Relaxed structures: AgZn2GaO4

In AgZn2GaO4, one Ag atom in 4 was replaced by Mg, Ca or Co. All runs used one cell of 32 atoms, in which the atoms and the lattice relaxed.

AgZn2GaO4 (I-42m), relaxed in r2SCAN:
{"group": "I-42m", "cell": {"a": 4.84, "c": 8.589}, "sites": [["Ag", "2a", 0, 0, 0], ["Ga", "2b", 0, 0, 0.5], ["O", "8i", 0.2091, 0.2091, 0.3637], ["Zn", "4d", 0, 0.5, 0.25]]}

Mg substituting for Ag in AgZn2GaO4 (I-42m), 1 in 4, relaxed in r2SCAN:
{"group": "I-4m2", "cell": {"a": 6.759, "c": 17.461}, "sites": [["Ag", "2b", 0, 0, 0.5], ["Ag", "2c", 0, 0.5, 0.25], ["Ag", "2d", 0, 0.5, 0.75], ["Ga", "4e", 0, 0, 0.2514], ["Ga", "4f", 0, 0.5, 0.0013], ["Mg", "2a", 0, 0, 0], ["O", "8i", 0, 0.2064, 0.1815], ["O", "8i", 0, 0.2115, 0.6801], ["O", "8i", 0, 0.2641, 0.9434], ["O", "8i", 0, 0.29, 0.4317], ["Zn", "16j", 0.2496, 0.2499, 0.125]]}

Mg substituting for Ag in AgZn2GaO4 (I-42m), 1 in 4, relaxed in PBEsol:
{"group": "I-4m2", "cell": {"a": 6.723, "c": 17.575}, "sites": [["Ag", "2b", 0, 0, 0.5], ["Ag", "2c", 0, 0.5, 0.25], ["Ag", "2d", 0, 0.5, 0.75], ["Ga", "4e", 0, 0, 0.2512], ["Ga", "4f", 0, 0.5, 0.0009], ["Mg", "2a", 0, 0, 0], ["O", "8i", 0, 0.2087, 0.1817], ["O", "8i", 0, 0.2133, 0.6805], ["O", "8i", 0, 0.2635, 0.9427], ["O", "8i", 0, 0.2883, 0.4321], ["Zn", "16j", 0.2499, 0.25, 0.125]]}

Ca substituting for Ag in AgZn2GaO4 (I-42m), 1 in 4, relaxed in r2SCAN:
{"group": "I-4m2", "cell": {"a": 6.924, "c": 16.941}, "sites": [["Ag", "2b", 0, 0, 0.5], ["Ag", "2c", 0, 0.5, 0.25], ["Ag", "2d", 0, 0.5, 0.75], ["Ca", "2a", 0, 0, 0], ["Ga", "4e", 0, 0, 0.2467], ["Ga", "4f", 0, 0.5, 0.0008], ["O", "8i", 0, 0.2073, 0.6836], ["O", "8i", 0, 0.2073, 0.1773], ["O", "8i", 0, 0.2839, 0.9355], ["O", "8i", 0, 0.2902, 0.4317], ["Zn", "16j", 0.2444, 0.2455, 0.6268]]}

Ca substituting for Ag in AgZn2GaO4 (I-42m), 1 in 4, relaxed in PBEsol:
{"group": "I-4m2", "cell": {"a": 6.865, "c": 17.165}, "sites": [["Ag", "2b", 0, 0, 0.5], ["Ag", "2c", 0, 0.5, 0.25], ["Ag", "2d", 0, 0.5, 0.75], ["Ca", "2a", 0, 0, 0], ["Ga", "4e", 0, 0, 0.247], ["Ga", "4f", 0, 0.5, 0.0002], ["O", "8i", 0, 0.2095, 0.6838], ["O", "8i", 0, 0.2099, 0.1784], ["O", "8i", 0, 0.2819, 0.9353], ["O", "8i", 0, 0.2886, 0.4324], ["Zn", "16j", 0.2446, 0.2454, 0.6267]]}

Co substituting for Ag in AgZn2GaO4 (I-42m), 1 in 4, spin-polarized, relaxed in r2SCAN:
{"group": "I-4m2", "cell": {"a": 6.736, "c": 17.562}, "sites": [["Ag", "2b", 0, 0, 0.5], ["Ag", "2c", 0, 0.5, 0.25], ["Ag", "2d", 0, 0.5, 0.75], ["Co", "2a", 0, 0, 0], ["Ga", "4e", 0, 0, 0.2521], ["Ga", "4f", 0, 0.5, 0.0019], ["O", "8i", 0, 0.2065, 0.1824], ["O", "8i", 0, 0.212, 0.6797], ["O", "8i", 0, 0.2643, 0.943], ["O", "8i", 0, 0.2899, 0.4315], ["Zn", "16j", 0.2481, 0.2491, 0.125]]}

Co substituting for Ag in AgZn2GaO4 (I-42m), 1 in 4, spin-polarized, relaxed in PBEsol:
{"group": "I-4m2", "cell": {"a": 6.693, "c": 17.661}, "sites": [["Ag", "2b", 0, 0, 0.5], ["Ag", "2c", 0, 0.5, 0.25], ["Ag", "2d", 0, 0.5, 0.75], ["Co", "2a", 0, 0, 0], ["Ga", "4e", 0, 0, 0.2524], ["Ga", "4f", 0, 0.5, 0.0016], ["O", "8i", 0, 0.2086, 0.1829], ["O", "8i", 0, 0.2143, 0.6798], ["O", "8i", 0, 0.2628, 0.9429], ["O", "8i", 0, 0.288, 0.4317], ["Zn", "16j", 0.2478, 0.2481, 0.1246]]}
